Relaxed structures: ZrN

A uniaxial stress strained ZrN along [001]. Positive strain is tensile. The atoms and the rest of the lattice relaxed, so that the only stress is the imposed one.

ZrN (Fm-3m), +1% uniaxial strain along [001], relaxed in PBEsol (Quantum ESPRESSO):
{"group": "I4/mmm", "cell": {"a": 3.213, "c": 4.597}, "sites": [["N", "2b", 0, 0, 0.5], ["Zr", "2a", 0, 0, 0]]}

ZrN (Fm-3m), +2% uniaxial strain along [001], relaxed in PBEsol (Quantum ESPRESSO):
{"group": "I4/mmm", "cell": {"a": 3.208, "c": 4.643}, "sites": [["N", "2b", 0, 0, 0.5], ["Zr", "2a", 0, 0, 0]]}

ZrN (Fm-3m), +3% uniaxial strain along [001], relaxed in PBEsol (Quantum ESPRESSO):
{"group": "I4/mmm", "cell": {"a": 3.204, "c": 4.688}, "sites": [["N", "2b", 0, 0, 0.5], ["Zr", "2a", 0, 0, 0]]}

ZrN (Fm-3m), +3% uniaxial strain along [001], other dimensions held, relaxed in PBEsol (Quantum ESPRESSO):
{"group": "I4/mmm", "cell": {"a": 3.219, "c": 4.688}, "sites": [["N", "2b", 0, 0, 0.5], ["Zr", "2a", 0, 0, 0]]}
